AgSb3Te4 (I4/mmm)

The starting structure is a calculated one from the Alexandria database (agm003557288).

Structure relaxed by r2SCAN in our DFT code. Relaxed separately: the hybrid HSE06 (our DFT code), PBEsol (our DFT code) and the machine-learned potential MACE-MPA-0.

Computing times, on virtual CPUs of a shared Intel Xeon server
Method | k-points | One run
r2SCAN (our DFT code) | 8×8×8 | 2.8 min on 1 CPU
r2SCAN (VASP) | 8×8×8 | not given
PBEsol (our DFT code) | 8×8×8 | 1.9 min on 1 CPU
OFR2 (VASP) | 8×8×8 | not given
r2SCAN+D3(BJ)-ATM (our DFT code) | 8×8×8 | 1.7 min on 1 CPU
HISS (our DFT code) | 7×7×7 | 63 s on 12 CPUs
HSE06 (our DFT code) | 7×7×7 | 65 s on 12 CPUs
MACE-MPA-0 | n/a | under 1 s on 1 CPU
One run is the wall time to compute the 8-atom cell from scratch, at fixed geometry with those k-points, plus any analysis of its bands, orbitals and charges, which differs between methods.

A machine-learned potential finds that this structure, once disturbed, distorts and gains at least 8 meV per atom. HSE06 tends to make a metal's bands too wide and its moments too large, so a GGA is often nearer to measurement. The density of states is a broadened average over interpolated bands, and can be 20% or more from the value at the Fermi level itself.

Property | Method and value
Formation energy (eV/atom) | r2SCAN gives −0.018, HSE06 gives −0.029, PBEsol gives −0.028, MACE-MPA-0 gives −0.063
Volume per atom (Å³) | r2SCAN gives 29.83, HSE06 gives 29.48, PBEsol gives 28.68, MACE-MPA-0 gives 30.46
Bulk modulus (GPa) | MACE-MPA-0 gives 42
Density of states within 0.4 eV of E_F (states/eV per atom) | r2SCAN gives 0.45, HSE06 gives 0.38, PBEsol gives 0.47

It has no band gap in r2SCAN, and the states at the Fermi level are mainly Sb p and Te p. It has none in HISS or HSE06 either.

At 0 K, PBEsol finds no imaginary vibration at the zone centre, though MACE-MPA-0 finds a vibration that is very soft or unstable.

data_AgSb3Te4
_symmetry_space_group_name_H-M 'I4/mmm'
_symmetry_Int_Tables_number 139
_cell_length_a 6.239
_cell_length_b 6.239
_cell_length_c 12.26
_cell_angle_alpha 90
_cell_angle_beta 90
_cell_angle_gamma 90
loop_
_atom_site_label
_atom_site_fract_x
_atom_site_fract_y
_atom_site_fract_z
Ag1 0 0 0
Sb1 0 0 0.5
Sb2 0 0.5 0.25
Te1 0 0.5 0
Te2 0 0 0.2471